Relaxed structures: Zn3S2Se

Biaxial strain was applied to Zn3S2Se in the (0001) plane. Positive strain is tensile. Indices refer to the conventional cell of the ordered crystal (P3m1). On the cubic axes of the simpler crystal in which S and Se aren't told apart, (0001) is of the type {111}. The atoms and the rest of the lattice relaxed, so that the only stress is the imposed one.

Zn3S2Se (P3m1), relaxed in PBEsol (VASP):
{"group": "P3m1", "cell": {"a": 3.854, "c": 9.45}, "sites": [["S", "1b", "1/3", "2/3", 0.2553], ["S", "1c", "2/3", "1/3", 0.5793], ["Se", "1a", 0, 0, 0.9149], ["Zn", "1a", 0, 0, 0.6568], ["Zn", "1b", "1/3", "2/3", 0.0105], ["Zn", "1c", "2/3", "1/3", 0.3332]]}

Zn3S2Se (P3m1), relaxed in LDA (GPAW):
{"group": "P3m1", "cell": {"a": 3.8, "c": 9.317}, "sites": [["S", "1b", "1/3", "2/3", 0.2553], ["S", "1c", "2/3", "1/3", 0.5794], ["Se", "1a", 0, 0, 0.9148], ["Zn", "1a", 0, 0, 0.6568], ["Zn", "1b", "1/3", "2/3", 0.0105], ["Zn", "1c", "2/3", "1/3", 0.3332]]}

Zn3S2Se (P3m1), -1.5% biaxial strain in the (0001) plane, relaxed in PBEsol (VASP):
{"group": "P3m1", "cell": {"a": 3.796, "c": 9.544}, "sites": [["S", "1b", "1/3", "2/3", 0.2539], ["S", "1c", "2/3", "1/3", 0.5778], ["Se", "1a", 0, 0, 0.9132], ["Zn", "1a", 0, 0, 0.6582], ["Zn", "1b", "1/3", "2/3", 0.0122], ["Zn", "1c", "2/3", "1/3", 0.3347]]}

Zn3S2Se (P3m1), -1.5% biaxial strain in the (0001) plane, relaxed in LDA (GPAW):
{"group": "P3m1", "cell": {"a": 3.743, "c": 9.411}, "sites": [["S", "1b", "1/3", "2/3", 0.2538], ["S", "1c", "2/3", "1/3", 0.5778], ["Se", "1a", 0, 0, 0.9131], ["Zn", "1a", 0, 0, 0.6583], ["Zn", "1b", "1/3", "2/3", 0.0122], ["Zn", "1c", "2/3", "1/3", 0.3347]]}

Zn3S2Se (P3m1), +1.5% biaxial strain in the (0001) plane, relaxed in PBEsol (VASP):
{"group": "P3m1", "cell": {"a": 3.912, "c": 9.361}, "sites": [["S", "1b", "1/3", "2/3", 0.2566], ["S", "1c", "2/3", "1/3", 0.5807], ["Se", "1a", 0, 0, 0.9165], ["Zn", "1a", 0, 0, 0.6555], ["Zn", "1b", "1/3", "2/3", 0.009], ["Zn", "1c", "2/3", "1/3", 0.3318]]}

Zn3S2Se (P3m1), +1.5% biaxial strain in the (0001) plane, relaxed in LDA (GPAW):
{"group": "P3m1", "cell": {"a": 3.857, "c": 9.227}, "sites": [["S", "1b", "1/3", "2/3", 0.2566], ["S", "1c", "2/3", "1/3", 0.5808], ["Se", "1a", 0, 0, 0.9165], ["Zn", "1a", 0, 0, 0.6554], ["Zn", "1b", "1/3", "2/3", 0.0088], ["Zn", "1c", "2/3", "1/3", 0.3318]]}

Zn3S2Se (P3m1), +3% biaxial strain in the (0001) plane, relaxed in PBEsol (VASP):
{"group": "P3m1", "cell": {"a": 3.97, "c": 9.273}, "sites": [["S", "1b", "1/3", "2/3", 0.2578], ["S", "1c", "2/3", "1/3", 0.582], ["Se", "1a", 0, 0, 0.918], ["Zn", "1a", 0, 0, 0.6543], ["Zn", "1b", "1/3", "2/3", 0.0073], ["Zn", "1c", "2/3", "1/3", 0.3307]]}

Zn3S2Se (P3m1), +3% biaxial strain in the (0001) plane, relaxed in LDA (GPAW):
{"group": "P3m1", "cell": {"a": 3.914, "c": 9.141}, "sites": [["S", "1b", "1/3", "2/3", 0.2578], ["S", "1c", "2/3", "1/3", 0.5821], ["Se", "1a", 0, 0, 0.918], ["Zn", "1a", 0, 0, 0.6542], ["Zn", "1b", "1/3", "2/3", 0.0072], ["Zn", "1c", "2/3", "1/3", 0.3306]]}

Zn3S2Se (P3m1), +3% biaxial strain in the (0001) plane, other dimensions held, relaxed in PBEsol (VASP):
{"group": "P3m1", "cell": {"a": 3.97, "c": 9.45}, "sites": [["S", "1b", "1/3", "2/3", 0.2563], ["S", "1c", "2/3", "1/3", 0.5806], ["Se", "1a", 0, 0, 0.917], ["Zn", "1a", 0, 0, 0.6557], ["Zn", "1b", "1/3", "2/3", 0.0084], ["Zn", "1c", "2/3", "1/3", 0.332]]}

Zn3S2Se (P3m1), +3% biaxial strain in the (0001) plane, other dimensions held, relaxed in LDA (GPAW):
{"group": "P3m1", "cell": {"a": 3.914, "c": 9.318}, "sites": [["S", "1b", "1/3", "2/3", 0.2564], ["S", "1c", "2/3", "1/3", 0.5808], ["Se", "1a", 0, 0, 0.917], ["Zn", "1a", 0, 0, 0.6557], ["Zn", "1b", "1/3", "2/3", 0.0084], ["Zn", "1c", "2/3", "1/3", 0.3319]]}
